Relaxed structures from a DFT study of interstitial Ti in InP (F-43m)

They can include metastable forms and reference structures, such as a clean host or a free molecule. Learned potentials proposed many of the starting structures, and made any amorphous part.

A periodic cell (In27P27Ti, charge +4), relaxed in r2SCAN+rVV10:
55
Lattice="-8.8286 0 8.8286 0 8.8286 8.8286 -8.8286 8.8286 0" pbc="T T T"
In -0.078 0.075 0.078
In -2.882 2.88 0.064
In -5.882 5.903 0.217
In -2.863 0.079 2.867
In -0.067 2.875 2.881
In -5.877 2.962 2.965
In -8.804 5.886 2.973
In -2.967 5.868 2.969
In -5.897 8.799 2.974
P -4.419 4.408 4.425
P -7.348 7.337 4.43
P -10.292 10.288 4.468
In -5.887 0.22 5.885
In -8.81 2.961 5.895
In -2.963 2.963 5.884
In -11.558 5.902 5.894
In -5.887 5.873 5.89
In -0.216 5.904 5.879
In -8.801 8.798 5.885
In -2.971 8.801 5.895
In -5.89 11.561 5.887
P -7.354 4.409 7.355
P -4.424 7.339 7.35
P -10.271 7.39 7.407
P -13.209 10.321 7.397
P -7.385 10.268 7.392
P -10.321 13.214 7.383
In -5.897 2.962 8.811
In -8.809 5.867 8.81
In -2.97 5.888 8.805
In -5.877 8.801 8.805
In -8.831 11.775 8.833
In -11.756 8.853 8.852
P -10.301 4.446 10.305
P -13.2 7.39 10.336
P -7.405 7.394 10.271
P -16.141 10.288 10.311
P -10.306 10.331 10.3
P -4.459 10.291 10.297
P -13.224 13.214 10.28
P -7.378 13.212 10.326
P -10.298 16.126 10.304
In -5.896 5.904 11.557
In -8.854 8.858 11.748
In -11.776 11.776 11.773
P -10.331 7.394 13.198
P -13.216 10.268 13.218
P -7.395 10.321 13.206
P -10.279 13.211 13.224
P -16.112 13.308 13.321
P -13.314 16.106 13.318
Ti -14.715 14.713 14.719
P -10.307 10.29 16.142
P -13.318 13.306 16.114
P -16.116 16.109 16.119

A periodic cell (In27P27Ti, charge +2, atomic moments summing to 1.4 μB), relaxed in r2SCAN+rVV10:
55
Lattice="-8.8286 0 8.8286 0 8.8286 8.8286 -8.8286 8.8286 0" pbc="T T T"
In -2.935 2.947 0.017
In -5.923 5.908 0.149
In -2.9 0.088 2.905
In -8.824 5.899 2.943
In -5.894 8.806 2.948
In -5.881 2.946 2.961
In -2.952 5.865 2.957
P -4.419 4.406 4.424
P -7.353 7.343 4.418
P -10.275 10.318 4.442
In -11.618 5.904 5.847
In -5.883 0.11 5.886
In -8.812 2.947 5.89
In -2.956 2.946 5.884
In -5.885 5.883 5.886
In -0.148 5.899 5.925
In -8.823 8.809 5.876
In -2.945 8.804 5.899
In -5.888 11.581 5.885
P -7.349 4.407 7.353
P -4.414 7.34 7.358
P -10.281 7.362 7.379
P -13.223 10.296 7.375
P -7.378 10.253 7.387
P -10.324 13.209 7.388
In -5.887 2.947 8.812
In -8.817 5.868 8.817
In -2.945 5.897 8.831
In -11.765 8.825 8.834
In -5.874 8.802 8.828
In -8.831 11.759 8.834
In -8.867 0.089 8.863
P -10.3 4.429 10.299
P -13.217 7.36 10.319
P -7.378 7.358 10.288
P -16.154 10.31 10.316
P -10.298 10.287 10.302
P -4.441 10.309 10.286
P -13.217 13.208 10.28
P -7.378 13.21 10.325
P -10.296 16.187 10.3
In -5.842 5.907 11.628
In -8.838 2.95 11.749
In -8.832 8.825 11.768
In -11.766 11.758 11.769
P -10.313 7.36 13.224
P -13.215 10.254 13.221
P -7.372 10.297 13.229
P -10.271 13.21 13.216
P -13.226 16.162 13.234
P -16.131 13.258 13.306
Ti -14.709 14.701 14.716
P -13.295 13.265 16.124
P -10.32 10.316 16.159
P -16.194 16.157 16.199

A periodic cell (In27P27Ti), relaxed in r2SCAN+rVV10:
55
Lattice="-8.8286 0 8.8286 0 8.8286 8.8286 -8.8286 8.8286 0" pbc="T T T"
In -5.979 5.881 0.096
In -2.845 0.176 2.845
In -2.936 5.857 2.93
P -4.404 4.388 4.41
P -7.344 7.341 4.399
P -10.212 10.36 4.415
In -5.816 0.064 5.824
In -5.872 5.877 5.875
In -8.862 8.77 5.864
In -5.938 11.484 5.922
In -11.755 11.758 5.878
In -0.126 5.868 5.982
P -7.336 4.399 7.341
P -10.317 7.278 7.325
P -4.395 7.337 7.352
P -7.408 10.153 7.428
P -13.21 10.283 7.366
P -10.327 13.195 7.423
In -8.786 0.133 8.778
In -8.806 5.877 8.821
In -11.76 8.766 8.8
In -8.836 11.712 8.845
In -14.67 11.788 8.811
In -11.742 14.744 8.85
In -5.866 8.745 8.881
P -4.425 10.351 10.223
P -10.239 16.252 10.247
P -10.296 4.407 10.273
P -13.242 7.318 10.287
P -10.291 10.212 10.311
P -16.13 10.343 10.313
P -13.174 13.225 10.282
P -7.401 13.203 10.32
P -7.302 7.248 10.354
In -14.707 8.803 11.745
In -8.835 14.742 11.742
In -8.762 3.037 11.761
In -8.787 8.753 11.771
In -11.752 11.737 11.763
In -5.88 11.76 11.763
In -14.545 14.676 11.799
P -10.295 7.317 13.241
P -13.222 10.242 13.219
P -7.361 10.283 13.222
P -10.277 13.235 13.186
P -13.114 16.331 13.15
P -16.157 13.202 13.442
In -11.754 14.711 14.583
In -11.752 8.805 14.707
In -8.815 11.787 14.68
Ti -14.687 14.582 14.666
P -10.325 10.348 16.134
P -13.423 13.226 16.091
P -16.176 16.173 16.166
In -11.802 11.855 17.582

A periodic cell (In27P27Ti, atomic moments summing to 1.3 μB), relaxed in r2SCAN+rVV10:
55
Lattice="-8.8286 0 8.8286 0 8.8286 8.8286 -8.8286 8.8286 0" pbc="T T T"
In -5.922 5.855 0.098
In -2.889 0.059 2.874
In -5.883 8.801 2.919
P -4.4 4.401 4.407
P -7.351 7.339 4.401
P -10.241 10.322 4.384
In -5.847 0.095 5.862
In -11.696 5.907 5.854
In -5.874 5.881 5.874
In -8.841 8.806 5.857
In -2.917 8.798 5.884
In -5.909 11.551 5.904
In -11.741 11.759 5.852
In -8.908 14.665 5.924
P -7.342 4.406 7.344
P -10.287 7.35 7.357
P -4.397 7.334 7.355
P -7.389 10.214 7.396
P -13.198 10.306 7.358
P -10.31 13.196 7.387
In -8.817 0.029 8.803
In -11.763 3.004 8.764
In -8.809 5.884 8.817
In -11.767 8.805 8.824
In -5.855 8.799 8.847
In -8.829 11.735 8.841
In -14.695 11.771 8.81
In -11.763 14.704 8.833
P -4.395 10.328 10.245
P -10.285 4.418 10.273
P -13.23 7.329 10.294
P -7.349 7.342 10.302
P -16.15 10.291 10.284
P -10.309 10.268 10.319
P -13.224 13.223 10.294
P -7.379 13.201 10.321
P -10.267 16.169 10.272
In -8.773 2.998 11.731
In -5.838 5.898 11.712
In -11.753 5.866 11.759
In -8.82 8.801 11.776
In -11.779 11.764 11.785
In -5.857 11.757 11.755
In -8.831 14.706 11.769
P -10.284 7.321 13.242
P -13.225 10.239 13.227
P -7.353 10.298 13.214
P -10.292 13.23 13.232
P -13.188 16.229 13.212
P -16.118 13.204 13.328
In -8.813 11.769 14.697
Ti -14.704 14.618 14.714
P -13.351 13.23 16.104
P -10.296 10.301 16.151
P -16.145 16.169 16.156

A periodic cell (In27P27Ti, charge -2), relaxed in r2SCAN+rVV10:
55
Lattice="-8.8286 0 8.8286 0 8.8286 8.8286 -8.8286 8.8286 0" pbc="T T T"
In -2.404 0.381 2.492
In -2.938 5.866 2.931
P -10.062 10.486 4.347
P -4.393 4.37 4.411
P -7.341 7.333 4.401
In -8.896 8.775 5.841
In -11.81 11.619 5.83
In -5.861 5.871 5.886
In -2.922 8.808 5.889
In -6.011 11.479 6.036
In -9.116 14.532 6.076
P -10.414 7.293 7.235
P -7.354 4.426 7.342
P -13.334 10.191 7.274
P -4.373 7.324 7.377
P -7.439 10.064 7.502
P -10.477 13.03 7.501
In -8.648 0.139 8.642
In -11.715 3.134 8.64
In -5.773 3.002 8.776
In -8.8 6.027 8.755
In -11.827 8.777 8.754
In -8.883 11.629 8.915
In -11.773 14.715 8.929
In -5.799 8.743 8.962
In -6.067 14.545 9.104
P -4.288 10.454 10.109
P -10.03 16.194 10.071
P -10.253 4.493 10.224
P -13.288 7.293 10.294
P -16.09 10.363 10.262
P -7.284 7.258 10.395
P -10.387 10.159 10.38
P -13.281 13.308 10.392
P -7.446 13.025 10.496
In -8.649 3.156 11.676
In -14.71 8.82 11.759
In -8.772 8.767 11.813
In -5.794 11.594 11.832
In -11.793 11.789 11.787
In -8.874 14.703 11.794
In -14.456 14.933 12.105
P -12.772 16.789 12.654
P -10.296 7.279 13.288
P -7.301 10.191 13.323
P -13.265 10.27 13.278
P -10.401 13.326 13.264
P -16.245 13.161 13.54
In -12.124 14.999 14.377
In -14.509 17.293 14.487
In -8.797 11.838 14.586
Ti -14.876 14.549 14.868
P -10.266 10.366 16.091
P -13.512 13.212 16.21
P -16.287 15.917 16.279

A periodic cell (In27P27Ti, charge -1, atomic moments summing to 0.6 μB), relaxed in r2SCAN+rVV10:
55
Lattice="-8.8286 0 8.8286 0 8.8286 8.8286 -8.8286 8.8286 0" pbc="T T T"
In -2.499 0.323 2.524
In -2.955 5.877 2.941
P -10.113 10.445 4.344
P -4.404 4.373 4.412
P -7.346 7.34 4.393
In -8.876 8.79 5.841
In -11.82 11.631 5.829
In -5.87 5.876 5.876
In -2.94 8.814 5.882
In -5.988 11.546 5.966
In -9.151 14.522 6.066
P -7.353 4.431 7.343
P -10.373 7.308 7.264
P -13.298 10.214 7.323
P -4.388 7.331 7.364
P -7.411 10.127 7.455
P -10.482 13.016 7.498
In -8.693 0.149 8.66
In -11.728 3.102 8.689
In -5.798 3.006 8.782
In -8.785 6.006 8.787
In -11.794 8.786 8.784
In -5.827 8.757 8.92
In -8.87 11.639 8.907
In -11.775 14.718 8.893
In -6.042 14.576 9.068
P -4.336 10.438 10.133
P -10.074 16.199 10.081
P -10.276 4.501 10.236
P -13.283 7.308 10.289
P -16.111 10.366 10.261
P -7.247 7.255 10.406
P -10.33 10.148 10.388
P -13.235 13.274 10.364
P -7.43 13.052 10.465
In -8.714 3.107 11.672
In -14.722 8.824 11.748
In -8.743 8.748 11.836
In -5.827 11.618 11.845
In -11.761 11.76 11.77
In -8.864 14.717 11.769
In -14.404 14.84 12.044
P -12.805 16.695 12.771
P -13.26 10.277 13.25
P -10.362 13.297 13.239
P -10.305 7.29 13.288
P -7.281 10.175 13.353
P -16.266 13.224 13.454
In -12.011 14.93 14.427
In -8.789 11.821 14.612
In -14.485 17.343 14.604
Ti -14.929 14.567 14.865
P -10.294 10.372 16.093
P -13.419 13.277 16.146
P -16.332 15.931 16.264

A periodic cell (In27P27Ti, charge -1, atomic moments summing to 1.9 μB), relaxed in r2SCAN+rVV10:
55
Lattice="-8.8286 0 8.8286 0 8.8286 8.8286 -8.8286 8.8286 0" pbc="T T T"
In -0.107 0.138 0.098
P -4.406 4.398 4.405
P -7.343 7.349 4.398
P -10.278 10.311 4.396
In -11.583 5.843 5.794
In -5.81 11.615 5.829
In -5.873 5.882 5.875
In -8.813 8.836 5.862
In -11.786 11.739 5.875
In -8.872 14.729 6.007
P -7.34 4.394 7.347
P -4.386 7.341 7.345
P -10.261 7.353 7.335
P -13.25 10.251 7.327
P -7.323 10.269 7.335
P -10.319 13.183 7.357
In -11.833 3.05 8.791
In -8.812 5.881 8.818
In -11.788 8.781 8.796
In -5.852 8.825 8.821
In -14.704 11.738 8.806
In -8.801 11.751 8.807
In -11.735 14.701 8.807
In -6.017 14.722 8.877
P -13.171 13.175 10.235
P -10.306 4.435 10.293
P -13.267 7.318 10.273
P -7.325 7.341 10.274
P -10.262 10.22 10.261
P -4.399 10.313 10.284
P -16.187 10.357 10.349
P -7.36 13.185 10.329
P -10.303 16.169 10.307
In -5.795 5.856 11.642
In -14.716 8.81 11.73
In -11.72 11.719 11.728
In -8.795 14.71 11.737
In -8.81 3.041 11.802
In -11.778 5.902 11.766
In -8.796 8.783 11.78
In -2.94 8.821 11.763
In -5.883 11.735 11.788
P -13.178 10.216 13.183
P -16.014 13.24 13.217
P -10.205 13.168 13.157
P -13.177 16.111 13.211
P -10.273 7.313 13.254
P -7.324 10.242 13.254
In -11.719 8.807 14.717
In -8.796 11.734 14.706
In -14.734 17.584 14.737
Ti -14.882 14.688 14.913
P -13.199 13.28 15.976
P -10.353 10.368 16.187
P -16.347 16.332 16.352

A periodic cell (In27P27Ti, charge -1, atomic moments summing to 2.9 μB), relaxed in r2SCAN+rVV10:
55
Lattice="-8.8286 0 8.8286 0 8.8286 8.8286 -8.8286 8.8286 0" pbc="T T T"
In -0.056 0.052 0.076
P -4.399 4.392 4.399
P -7.341 7.354 4.402
P -10.281 10.296 4.402
In -5.879 0.021 5.885
In -11.646 5.848 5.861
In -5.866 5.881 5.867
In -8.808 8.837 5.876
In -5.823 11.695 5.885
In -11.757 11.754 5.874
In -8.88 14.682 5.938
P -7.334 4.393 7.335
P -4.393 7.348 7.345
P -10.262 7.353 7.349
P -13.215 10.276 7.332
P -7.336 10.29 7.352
P -10.314 13.202 7.369
In -8.815 5.862 8.815
In -11.775 8.794 8.807
In -5.872 8.82 8.82
In -14.694 11.737 8.797
In -8.816 11.753 8.819
In -11.756 14.704 8.817
In -5.975 14.747 8.876
P -10.294 4.385 10.271
P -13.241 7.329 10.292
P -7.34 7.334 10.276
P -10.273 10.244 10.28
P -16.16 10.313 10.309
P -4.399 10.291 10.284
P -13.196 13.186 10.251
P -7.365 13.215 10.311
P -10.313 16.159 10.318
In -5.843 5.842 11.664
In -11.759 5.86 11.741
In -11.731 11.737 11.739
In -14.692 8.827 11.754
In -8.804 8.787 11.776
In -17.624 11.802 11.778
In -5.873 11.758 11.751
In -8.816 14.705 11.765
In -11.78 17.642 11.78
P -10.284 7.303 13.226
P -13.191 10.266 13.216
P -7.325 10.273 13.211
P -16.099 13.228 13.23
P -10.243 13.184 13.207
P -13.203 16.111 13.22
In -11.729 8.803 14.694
In -8.79 11.728 14.696
Ti -14.859 14.794 14.841
P -13.235 13.298 16.137
P -10.293 10.295 16.165
P -16.291 16.311 16.239
In -11.796 11.784 17.594

A periodic cell (In27P27Ti, charge +1, atomic moments summing to 0.7 μB), relaxed in r2SCAN+rVV10:
55
Lattice="-8.8286 0 8.8286 0 8.8286 8.8286 -8.8286 8.8286 0" pbc="T T T"
In -5.933 5.907 0.124
In -2.912 0.098 2.907
In -8.831 5.9 2.937
In -2.946 5.864 2.946
In -5.897 8.807 2.933
In -5.885 2.938 2.956
P -4.42 4.405 4.422
P -7.356 7.347 4.414
P -10.263 10.332 4.425
In -11.637 5.904 5.843
In -5.882 0.062 5.886
In -8.817 2.938 5.891
In -2.949 2.94 5.88
In -5.885 5.887 5.886
In -0.118 5.904 5.931
In -8.837 8.812 5.87
In -2.928 8.807 5.903
In -5.885 11.543 5.888
P -7.35 4.406 7.353
P -4.409 7.343 7.362
P -10.284 7.352 7.371
P -7.382 10.237 7.391
P -13.23 10.29 7.364
P -10.319 13.213 7.383
In -5.885 2.941 8.816
In -11.805 3.009 8.81
In -8.824 5.867 8.826
In -11.773 8.813 8.826
In -5.871 8.801 8.845
In -8.829 11.757 8.832
In -11.766 14.724 8.839
In -8.862 0.099 8.856
P -10.304 4.42 10.294
P -13.227 7.348 10.311
P -7.371 7.344 10.297
P -16.163 10.325 10.325
P -10.3 10.277 10.301
P -4.434 10.325 10.274
P -13.222 13.214 10.288
P -7.377 13.214 10.321
P -10.296 16.2 10.3
In -5.835 5.912 11.665
In -8.807 3.013 11.773
In -8.828 8.816 11.773
In -11.767 11.758 11.772
P -10.308 7.347 13.23
P -13.211 10.238 13.216
P -7.364 10.287 13.238
P -10.273 13.214 13.22
P -13.197 16.165 13.227
P -16.079 13.247 13.364
Ti -14.704 14.691 14.723
P -13.353 13.272 16.063
P -10.332 10.333 16.172
P -16.21 16.163 16.22

A periodic cell (In27P27Ti, charge +1, atomic moments summing to 2 μB), relaxed in r2SCAN+rVV10:
55
Lattice="-8.8286 0 8.8286 0 8.8286 8.8286 -8.8286 8.8286 0" pbc="T T T"
In -0.059 0.081 0.035
In -5.946 5.929 0.098
In -2.919 0.079 2.896
In -8.828 5.896 2.941
In -5.9 8.803 2.931
In -5.877 2.95 2.954
In -2.945 5.878 2.955
P -4.41 4.408 4.424
P -7.356 7.342 4.418
P -10.284 10.31 4.422
In -11.659 5.922 5.827
In -5.874 0.081 5.906
In -8.814 2.946 5.895
In -2.937 2.949 5.884
In -5.882 5.884 5.889
In -0.068 5.887 5.928
In -8.841 8.805 5.874
In -2.932 8.797 5.9
In -5.903 11.568 5.867
P -7.346 4.408 7.361
P -4.407 7.336 7.364
P -10.292 7.35 7.379
P -7.381 10.231 7.388
P -13.218 10.307 7.377
P -10.302 13.218 7.383
In -5.887 2.945 8.831
In -11.788 2.981 8.812
In -8.816 5.876 8.828
In -11.764 8.828 8.837
In -5.87 8.799 8.841
In -8.823 11.756 8.836
In -11.762 14.719 8.835
P -10.314 4.425 10.287
P -13.224 7.349 10.306
P -7.356 7.342 10.305
P -16.178 10.31 10.317
P -10.282 10.28 10.315
P -4.429 10.329 10.271
P -13.213 13.214 10.292
P -7.372 13.22 10.321
P -10.302 16.192 10.308
In -8.85 2.96 11.749
In -5.838 5.885 11.693
In -8.813 8.815 11.786
In -11.762 11.752 11.774
P -10.293 7.342 13.243
P -13.213 10.228 13.217
P -7.354 10.302 13.242
P -10.272 13.213 13.224
P -13.184 16.221 13.203
P -16.147 13.178 13.27
Ti -14.73 14.735 14.703
P -13.318 13.245 16.102
P -10.332 10.328 16.17
P -16.235 16.237 16.246

A periodic cell (In27P27Ti, charge +3, atomic moments summing to 0.8 μB), relaxed in r2SCAN+rVV10:
55
Lattice="-8.8286 0 8.8286 0 8.8286 8.8286 -8.8286 8.8286 0" pbc="T T T"
In -2.917 2.934 0.031
In -0.07 0.072 0.066
In -5.888 5.902 0.191
In -2.883 0.072 2.878
In -0.042 2.925 2.902
In -5.873 2.953 2.963
In -8.81 5.886 2.966
In -2.958 5.867 2.962
In -5.899 8.808 2.962
P -4.419 4.411 4.426
P -7.352 7.343 4.426
P -10.292 10.298 4.448
In -5.888 0.17 5.886
In -8.813 2.952 5.899
In -2.959 2.954 5.879
In -11.584 5.9 5.887
In -5.888 5.881 5.889
In -0.183 5.904 5.885
In -8.817 8.808 5.88
In -2.958 8.808 5.9
In -5.889 11.575 5.888
P -7.354 4.411 7.355
P -4.421 7.344 7.354
P -10.276 7.382 7.398
P -13.218 10.312 7.386
P -7.383 10.264 7.388
P -10.32 13.214 7.378
In -5.899 2.954 8.814
In -8.815 5.869 8.816
In -2.964 5.888 8.811
In -11.761 8.845 8.847
In -5.875 8.809 8.818
In -8.829 11.773 8.832
P -10.303 4.439 10.3
P -13.207 7.381 10.332
P -7.396 7.385 10.277
P -16.156 10.297 10.312
P -10.304 10.32 10.303
P -4.444 10.301 10.293
P -13.229 13.215 10.282
P -7.374 13.211 10.328
P -10.3 16.139 10.305
In -5.89 5.906 11.59
In -8.847 8.849 11.758
In -11.777 11.774 11.774
P -10.326 7.384 13.209
P -13.218 10.264 13.221
P -7.385 10.314 13.218
P -10.277 13.209 13.228
P -16.115 13.271 13.318
P -13.27 16.115 13.29
Ti -14.718 14.724 14.712
P -13.315 13.285 16.114
P -10.312 10.3 16.159
P -16.144 16.116 16.159

A periodic cell (In27P27Ti), relaxed in r2SCAN+rVV10:
55
Lattice="-8.8286 0 8.8286 0 8.8286 8.8286 -8.8286 8.8286 0" pbc="T T T"
In -0.034 0.027 0.014
In -3.043 0.126 2.924
In -5.971 3.021 3.025
In -2.934 5.879 2.981
In -8.987 6.011 2.99
In -5.92 8.82 2.955
In -8.848 11.767 2.963
P -4.389 4.392 4.445
P -7.403 7.388 4.447
P -10.336 10.321 4.431
In -5.933 5.862 5.841
In -5.926 0.08 5.899
In -11.868 6.026 5.909
In -2.938 8.795 5.888
In -8.843 8.909 5.919
In -11.739 11.804 5.96
In -8.816 14.66 5.969
P -4.36 7.228 7.303
P -7.124 10.231 7.294
P -7.397 4.429 7.364
P -10.321 7.415 7.389
P -13.259 10.331 7.39
P -10.207 13.156 7.479
In -11.719 2.979 8.78
In -5.921 2.973 8.844
In -8.883 5.89 8.825
In -5.863 8.57 8.765
Ti -6.022 11.661 8.847
In -11.737 14.655 8.845
In -14.735 6.074 8.913
In -11.763 8.903 8.865
In -8.745 11.73 9.063
P -4.58 10.335 10.148
P -10.318 4.405 10.316
P -7.415 7.341 10.305
P -16.203 10.303 10.313
P -13.282 13.267 10.32
P -10.408 16.274 10.289
P -13.177 7.409 10.354
P -10.332 10.331 10.392
P -7.317 13.48 10.448
In -5.929 5.914 11.785
In -8.839 8.847 11.801
In -11.811 11.814 11.79
P -13.197 10.254 13.207
P -13.325 16.273 13.219
P -10.257 7.311 13.29
P -7.42 10.359 13.271
P -16.198 13.24 13.252
P -10.406 13.307 13.298
In -14.628 11.768 14.566
In -8.9 11.83 14.72
P -10.324 10.302 16.17
P -13.303 13.259 16.231
P -16.205 16.234 16.19

A periodic cell (In64P64Ti, charge +1, atomic moments summing to 2 μB), relaxed in r2SCAN+rVV10:
129
Lattice="-11.7714 0 11.7714 0 11.7714 11.7714 -11.7714 11.7714 0" pbc="T T T"
In -0.062 0.078 0.04
In -8.888 8.869 0.117
In -2.948 0.007 2.942
In -2.955 5.88 2.931
In -8.838 11.769 2.95
In -0.009 2.953 2.952
In -8.826 5.871 2.958
In -11.782 8.831 2.952
In -5.881 8.818 2.958
P -4.418 4.412 4.409
P -7.358 7.349 4.416
P -10.301 10.291 4.413
P -13.244 13.24 4.414
In -5.861 0.068 5.826
In -2.94 2.947 5.878
In -8.828 2.952 5.885
In -11.772 5.887 5.884
In -5.886 5.881 5.885
In -0.036 5.885 5.854
In -14.703 8.83 5.873
In -8.831 8.822 5.887
In -2.957 8.819 5.882
In -11.777 11.762 5.88
In -5.892 11.76 5.887
In -8.841 14.68 5.867
P -7.357 4.411 7.358
P -10.3 7.349 7.356
P -4.415 7.348 7.358
P -13.243 10.29 7.356
P -7.357 10.287 7.357
P -16.18 13.246 7.36
P -10.303 13.222 7.354
P -13.239 16.183 7.358
In -8.821 0.069 8.843
In -11.77 2.949 8.829
In -5.88 2.95 8.824
In -14.696 5.867 8.832
In -8.828 5.884 8.829
In -2.956 5.869 8.823
In -11.77 8.821 8.826
In -5.887 8.82 8.829
In -17.523 8.863 8.772
In -14.706 11.769 8.819
In -8.83 11.755 8.826
In -2.95 11.761 8.83
In -11.787 14.683 8.816
In -5.872 14.677 8.834
In -8.851 17.47 8.8
In -0.098 8.827 8.866
P -10.298 4.41 10.299
P -13.239 7.348 10.299
P -7.355 7.349 10.301
P -16.16 10.305 10.32
P -10.3 10.287 10.3
P -4.413 10.289 10.3
P -13.247 13.229 10.301
P -7.356 13.221 10.3
P -19.113 13.253 10.316
P -10.325 16.127 10.325
P -16.186 16.176 10.306
P -13.266 19.094 10.322
In -8.831 2.952 11.777
In -17.668 5.906 11.764
In -11.771 5.88 11.771
In -14.694 8.817 11.78
In -8.827 8.82 11.77
In -2.951 8.828 11.778
In -17.654 11.768 11.774
In -11.77 11.759 11.765
In -5.883 11.759 11.773
In -14.714 14.704 11.771
In -8.822 14.677 11.784
In -2.968 14.733 11.771
In -11.775 17.637 11.777
In -17.656 17.655 11.771
P -13.248 4.412 13.239
P -10.298 7.347 13.242
P -16.195 7.363 13.233
P -13.237 10.296 13.244
P -7.356 10.289 13.243
P -16.181 13.231 13.246
P -10.305 13.224 13.246
P -4.42 13.242 13.237
P -19.121 16.178 13.243
P -13.243 16.167 13.248
P -7.371 16.198 13.22
P -16.18 19.119 13.245
P -13.247 22.07 13.244
P -19.114 10.304 13.261
P -22.067 13.256 13.257
P -10.321 19.098 13.269
In -8.832 5.87 14.703
In -11.772 8.818 14.702
In -5.875 8.827 14.703
In -14.711 11.761 14.717
In -8.826 11.762 14.705
In -17.657 14.704 14.712
In -11.769 14.7 14.718
In -5.885 14.733 14.691
In -14.714 17.646 14.713
P -13.26 7.365 16.169
P -16.188 10.297 16.188
P -10.305 10.295 16.178
P -19.127 13.228 16.179
P -13.237 13.227 16.19
P -7.376 13.267 16.156
P -22.07 16.189 16.195
P -16.179 16.166 16.183
P -10.307 16.178 16.188
P -19.102 19.096 16.162
P -13.247 19.121 16.179
P -16.187 22.069 16.185
In -8.794 8.822 17.56
In -11.765 11.761 17.663
In -14.709 14.7 17.658
In -17.65 17.635 17.651
P -13.251 10.294 19.12
P -16.18 13.224 19.123
P -10.303 13.243 19.124
P -19.101 16.122 19.099
P -13.238 16.176 19.121
P -22.049 19.08 19.138
P -16.154 19.093 19.104
P -19.066 22.087 19.089
Ti -20.626 20.621 20.582
P -19.191 19.147 22
P -13.271 13.266 22.055
P -16.21 16.2 22.06
P -22.131 22.1 22.132

A periodic cell (In64P64Ti, charge +3, atomic moments summing to 0.8 μB), relaxed in r2SCAN+rVV10:
129
Lattice="-11.7714 0 11.7714 0 11.7714 11.7714 -11.7714 11.7714 0" pbc="T T T"
In -2.948 2.942 0.009
In -5.852 5.873 0.037
In -0.062 0.055 0.061
In -8.828 8.842 0.202
In -2.941 0.003 2.944
In -5.874 2.941 2.938
In -0.007 2.939 2.948
In -2.943 5.864 2.942
In -8.812 5.867 2.974
In -11.773 8.826 2.977
In -5.868 8.813 2.981
In -8.832 11.775 2.979
P -4.416 4.405 4.42
P -7.355 7.352 4.425
P -10.295 10.291 4.425
P -13.239 13.231 4.418
In -5.827 0.055 5.821
In -0.045 5.868 5.839
In -2.937 2.939 5.879
In -8.819 2.973 5.877
In -11.764 5.887 5.893
In -5.886 5.881 5.889
In -14.681 8.827 5.884
In -8.825 8.823 5.898
In -2.979 8.816 5.872
In -11.767 11.763 5.891
In -5.894 11.766 5.895
In -8.839 14.682 5.878
P -7.358 4.417 7.361
P -10.298 7.352 7.359
P -4.421 7.352 7.359
P -13.233 10.291 7.362
P -7.356 10.294 7.359
P -16.185 13.233 7.378
P -10.297 13.229 7.361
P -13.232 16.189 7.368
In -8.831 0.183 8.826
In -11.78 2.972 8.837
In -5.876 2.97 8.822
In -14.684 5.867 8.844
In -8.827 5.894 8.829
In -2.97 5.87 8.817
In -17.456 8.841 8.829
In -11.76 8.823 8.831
In -5.896 8.823 8.828
In -0.194 8.845 8.827
In -14.679 11.775 8.825
In -8.827 11.757 8.83
In -2.977 11.777 8.835
In -11.779 14.683 8.819
In -5.873 14.682 8.842
In -8.829 17.46 8.828
P -10.296 4.417 10.298
P -13.233 7.352 10.301
P -7.356 7.352 10.301
P -16.142 10.325 10.34
P -10.298 10.294 10.3
P -4.422 10.291 10.297
P -13.241 13.243 10.31
P -7.357 13.229 10.3
P -19.101 13.27 10.327
P -10.323 16.14 10.329
P -16.182 16.18 10.31
P -13.273 19.097 10.32
In -8.835 2.971 11.781
In -11.768 5.881 11.77
In -5.891 5.886 11.765
In -14.677 8.813 11.789
In -8.83 8.823 11.76
In -2.974 8.827 11.775
In -17.644 11.781 11.784
In -11.763 11.766 11.762
In -5.888 11.763 11.768
In -14.71 14.715 11.776
In -8.814 14.682 11.784
In -11.772 17.648 11.776
P -13.237 4.405 13.241
P -10.298 7.352 13.235
P -13.241 10.314 13.242
P -7.359 10.291 13.234
P -22.049 13.234 13.245
P -16.182 13.248 13.247
P -10.31 13.242 13.242
P -4.414 13.23 13.241
P -19.118 16.18 13.245
P -13.241 16.187 13.242
P -7.364 16.186 13.237
P -16.184 19.112 13.243
P -13.241 22.039 13.243
P -16.177 7.368 13.251
P -19.089 10.325 13.287
P -10.317 19.093 13.28
In -8.84 5.87 14.685
In -11.785 8.816 14.677
In -5.881 8.827 14.681
In -14.714 11.776 14.714
In -8.822 11.777 14.678
In -17.653 14.715 14.718
In -11.774 14.716 14.711
In -14.713 17.651 14.715
P -10.336 10.328 16.144
P -13.252 7.373 16.176
P -16.185 10.313 16.188
P -19.118 13.243 16.188
P -13.247 13.249 16.181
P -7.378 13.238 16.183
P -22.06 16.188 16.195
P -16.186 16.187 16.187
P -10.309 16.181 16.185
P -19.108 19.097 16.154
P -13.242 19.113 16.187
P -16.186 22.039 16.187
In -8.83 8.845 17.46
In -11.784 11.785 17.643
In -14.718 14.716 17.654
In -17.653 17.648 17.656
P -13.283 10.328 19.091
P -16.185 13.242 19.119
P -10.327 13.273 19.1
P -19.1 16.14 19.104
P -13.243 16.18 19.119
P -16.149 19.093 19.11
P -22.008 19.166 19.191
P -19.16 22.008 19.175
Ti -20.605 20.618 20.594
P -19.189 19.177 22.011
P -22.025 22.008 22.04
P -13.244 13.237 22.051
P -16.194 16.188 22.065
